Relaxed structures: Ta2WMn

In Ta2WMn, a fraction x of the W atoms was replaced by Re. Every composition used one cell of 8 atoms with 2 of these sites, and the atoms and the lattice relaxed.

Ta2WMn (Pmma), relaxed in PBEsol (our DFT code):
{"group": "Pmma", "cell": {"a": 4.447, "b": 3.124, "c": 8.802}, "sites": [["Mn", "2f", 0.25, 0.5, 0.1201], ["Ta", "2e", 0.25, 0, 0.3662], ["Ta", "2e", 0.25, 0, 0.8853], ["W", "2f", 0.25, 0.5, 0.6295]]}

Ta2WMn (Pmma), relaxed in AM05 (VASP):
{"group": "Pmma", "cell": {"a": 4.443, "b": 3.121, "c": 8.788}, "sites": [["Mn", "2f", 0.25, 0.5, 0.1203], ["Ta", "2e", 0.25, 0, 0.3662], ["Ta", "2e", 0.25, 0, 0.8853], ["W", "2f", 0.25, 0.5, 0.6293]]}

Ta2WMn (Pmma), relaxed in BEEF-vdW (VASP):
{"group": "Pmma", "cell": {"a": 4.499, "b": 3.164, "c": 8.913}, "sites": [["Mn", "2f", 0.25, 0.5, 0.1205], ["Ta", "2e", 0.25, 0, 0.3662], ["Ta", "2e", 0.25, 0, 0.885], ["W", "2f", 0.25, 0.5, 0.6289]]}

Ta2WMn (Pmma), relaxed in HSE06 (our DFT code):
{"group": "Pmma", "cell": {"a": 4.456, "b": 3.122, "c": 8.939}, "sites": [["Mn", "2f", 0.25, 0.5, 0.1195], ["Ta", "2e", 0.25, 0, 0.3652], ["Ta", "2e", 0.25, 0, 0.8855], ["W", "2f", 0.25, 0.5, 0.6287]]}

Ta4ReWMn2 (Pmm2), relaxed in PBEsol (our DFT code):
{"group": "Pmm2", "cell": {"a": 3.115, "b": 4.425, "c": 8.781}, "sites": [["Mn", "1c", 0.5, 0, 0.8784], ["Mn", "1d", 0.5, 0.5, 0.1191], ["Re", "1d", 0.5, 0.5, 0.6307], ["Ta", "1a", 0, 0, 0.1153], ["Ta", "1a", 0, 0, 0.6334], ["Ta", "1b", 0, 0.5, 0.3688], ["Ta", "1b", 0, 0.5, 0.8829], ["W", "1c", 0.5, 0, 0.3714]]}

Ta4ReWMn2 (Pmm2), relaxed in AM05 (VASP):
{"group": "Pmm2", "cell": {"a": 3.111, "b": 4.419, "c": 8.77}, "sites": [["Mn", "1c", 0.5, 0, 0.8783], ["Mn", "1d", 0.5, 0.5, 0.1192], ["Re", "1d", 0.5, 0.5, 0.6306], ["Ta", "1a", 0, 0, 0.1152], ["Ta", "1a", 0, 0, 0.6335], ["Ta", "1b", 0, 0.5, 0.3689], ["Ta", "1b", 0, 0.5, 0.8828], ["W", "1c", 0.5, 0, 0.3715]]}

Ta4ReWMn2 (Pmm2), relaxed in BEEF-vdW (VASP):
{"group": "Pmm2", "cell": {"a": 3.15, "b": 4.476, "c": 8.895}, "sites": [["Mn", "1c", 0.5, 0, 0.8781], ["Mn", "1d", 0.5, 0.5, 0.1194], ["Re", "1d", 0.5, 0.5, 0.6304], ["Ta", "1a", 0, 0, 0.1155], ["Ta", "1a", 0, 0, 0.6334], ["Ta", "1b", 0, 0.5, 0.3691], ["Ta", "1b", 0, 0.5, 0.8824], ["W", "1c", 0.5, 0, 0.3717]]}

Ta4ReWMn2 (Pmm2), relaxed in HSE06 (our DFT code):
{"group": "Pmm2", "cell": {"a": 3.122, "b": 4.436, "c": 8.885}, "sites": [["Mn", "1c", 0.5, 0, 0.8782], ["Mn", "1d", 0.5, 0.5, 0.1187], ["Re", "1d", 0.5, 0.5, 0.6306], ["Ta", "1a", 0, 0, 0.115], ["Ta", "1a", 0, 0, 0.6342], ["Ta", "1b", 0, 0.5, 0.3687], ["Ta", "1b", 0, 0.5, 0.8826], ["W", "1c", 0.5, 0, 0.3721]]}

Ta2ReMn (Pmma), relaxed in PBEsol (our DFT code):
{"group": "Pmma", "cell": {"a": 4.413, "b": 3.111, "c": 8.728}, "sites": [["Mn", "2f", 0.25, 0.5, 0.1217], ["Re", "2f", 0.25, 0.5, 0.6286], ["Ta", "2e", 0.25, 0, 0.3684], ["Ta", "2e", 0.25, 0, 0.8825]]}

Ta2ReMn (Pmma), relaxed in BEEF-vdW (VASP):
{"group": "Pmma", "cell": {"a": 4.461, "b": 3.146, "c": 8.835}, "sites": [["Mn", "2f", 0.25, 0.5, 0.1221], ["Re", "2f", 0.25, 0.5, 0.6284], ["Ta", "2e", 0.25, 0, 0.3687], ["Ta", "2e", 0.25, 0, 0.8821]]}

Ta2ReMn (Pmma), relaxed in HSE06 (our DFT code):
{"group": "Pmma", "cell": {"a": 4.422, "b": 3.131, "c": 8.8}, "sites": [["Mn", "2f", 0.25, 0.5, 0.1219], ["Re", "2f", 0.25, 0.5, 0.6284], ["Ta", "2e", 0.25, 0, 0.3687], ["Ta", "2e", 0.25, 0, 0.8818]]}
